Computed properties of LaRhSb2 (P4/nmm)

The starting structure is a calculated one from the Alexandria database (agm002180808).

Method
Structure relaxed by r2SCAN in our DFT code. Also run on that structure: the hybrid HSE06 (our DFT code). Relaxed separately: PBEsol (our DFT code) and the machine-learned potential MACE-MPA-0.

Computing times, on virtual CPUs of a shared AMD EPYC server
Method | k-points | One run
r2SCAN (our DFT code) | 9×9×4 | 98 s on 1 CPU
r2SCAN (VASP) | 9×9×4 | not given
PBEsol (our DFT code) | 9×9×4 | 50 s on 1 CPU
r2SCAN+D3(BJ) (our DFT code) | 9×9×4 | 45 s on 1 CPU
HSE06 (our DFT code) | 9×9×4 | 1.9 min on 12 CPUs
HSEsol (our DFT code) | 9×9×4 | 39 s on 12 CPUs
MACE-MPA-0 | n/a | under 1 s on 1 CPU
One run is the wall time to compute the 8-atom cell from scratch, at fixed geometry with those k-points, plus any analysis of its bands, orbitals and charges, which differs between methods.

HSE06 tends to make a metal's bands too wide and its moments too large, so a GGA is often nearer to measurement. The density of states is a broadened average over interpolated bands, and can be 20% or more from the value at the Fermi level itself.

Structure
The crystal is tetragonal (P4/nmm). Its primitive cell in extended XYZ format, in Å:
8
Lattice="4.4132 0 0 0 4.4132 0 0 0 10.4115" pbc="T T T"
Rh 0 0 0
Rh 2.207 2.207 0
Sb 0 0 5.206
Sb 2.207 2.207 5.206
Sb 2.207 0 8.968
Sb 0 2.207 1.444
La 2.207 0 2.632
La 0 2.207 7.779

Properties
Property | Method and value
Formation energy (eV/atom) | r2SCAN gives −0.951, PBEsol gives −0.864, MACE-MPA-0 gives −0.876
Volume per atom (Å³) | r2SCAN gives 25.35, PBEsol gives 24.21, MACE-MPA-0 gives 25.67
Bulk modulus (GPa) | PBEsol gives 79
Density of states at E_F (states/eV per atom) | r2SCAN gives 0.73, HSE06 gives 0.54, PBEsol gives 0.70
Shear modulus (GPa) | PBEsol gives 39
Debye temperature from elasticity (K) | PBEsol gives 248
Highest phonon at Γ (cm⁻¹) | PBEsol gives 190, MACE-MPA-0 gives 165

It has no band gap in r2SCAN. It has none in HSE06 or HSEsol either. MS-B86bl in the program VASP has no result, as it failed a test of convergence.

Stability
At 0 K, PBEsol finds no imaginary vibration at the zone centre, though MACE-MPA-0 finds it unstable, with imaginary vibration at the zone centre (down to 28i cm⁻¹).